Computed properties of BaCaMo4O8 (Amm2)

This crystal was built from CaMo2O4 (Cmcm) by replacing 50% of the Ca by Ba in an ordered pattern.

How was it computed?
r2SCAN: meta-GGA DFT (our DFT code), gave the structure
HSE06: hybrid DFT (our DFT code), relaxed for itself
PBEsol: plane-wave DFT (our DFT code), relaxed for itself

Computing times, on virtual CPUs of a shared AMD EPYC server
Method | k-points | One run
r2SCAN (our DFT code) | 10×10×3 | 2 min on 1 CPU
PBEsol (our DFT code) | 10×10×3 | 77 s on 1 CPU
v2-sregTM (VASP) | 10×10×3 | not given
r2SCAN+D3(BJ) (our DFT code) | 10×10×3 | 70 s on 1 CPU
HSE06 (our DFT code) | 10×10×3 | 95 s on 8 CPUs
PBEsol+DMFT (w2dynamics) | 10×10×4 | not given
One run is the wall time to compute the 14-atom cell from scratch, at fixed geometry with those k-points, plus any analysis of its bands, orbitals and charges, which differs between methods. DMFT's k-points and times are for primitive cells, which can have fewer atoms, and one run covers its bands and all the iterations of its loop.

HSE06 tends to make a metal's bands too wide and its moments too large, so a GGA is often nearer to measurement. The density of states is a broadened average over interpolated bands, and can be 20% or more from the value at the Fermi level itself.

What does the calculation predict?
Formation energy (eV/atom): r2SCAN gives −2.078, HSE06 gives −1.844, PBEsol gives −1.978
Volume per atom (Å³): r2SCAN gives 11.88, HSE06 gives 11.69, PBEsol gives 11.62
Bulk modulus (GPa): PBEsol gives 203
Density of states within 0.4 eV of E_F (states/eV per atom): r2SCAN gives 0.30, HSE06 gives 0.19, PBEsol gives 0.31
Shear modulus (GPa): PBEsol gives 93
Debye temperature from elasticity (K): PBEsol gives 534

It has no band gap in r2SCAN, and the states at the Fermi level are mainly Mo d. It has none in HSE06 either. The machine-learned potential PET-OMat-S disagrees on the volume per atom, giving 13.50 Å³. Dynamical mean-field theory (PBEsol+DMFT in w2dynamics; U = 3.7 eV and J = 0.53 eV on Mo d; a static U of 8 eV on O p) describes the paramagnet at 600 K. Such results depend on U and J, and some true Mott insulators stay metals. The paramagnet is a metal whose quasiparticles are damped, so its mass enhancement is rough. It has a mass enhancement of 2.8 and unscreened d moments of up to 0.7 μB.

What is known of its stability?
At 0 K, r2SCAN finds no imaginary vibration at the zone centre.

Where are the atoms?
The crystal is orthorhombic, Amm2 (No. 38), with a = 10.205 Å, b = 3.368 Å, c = 9.677 Å. Its sites are O 4c (0.2297, 0, 0.997), 2b (1/2, 0, 0.417), 2a (0, 0, 0.550), 4c (0.1395, 0, 0.257), 4c (0.3393, 0, 0.758); Ba 2b (1/2, 0, 0.121); Ca 2a (0, 0, 0.879); Mo 4c (0.3029, 0, 0.390), 4c (0.1875, 0, 0.614).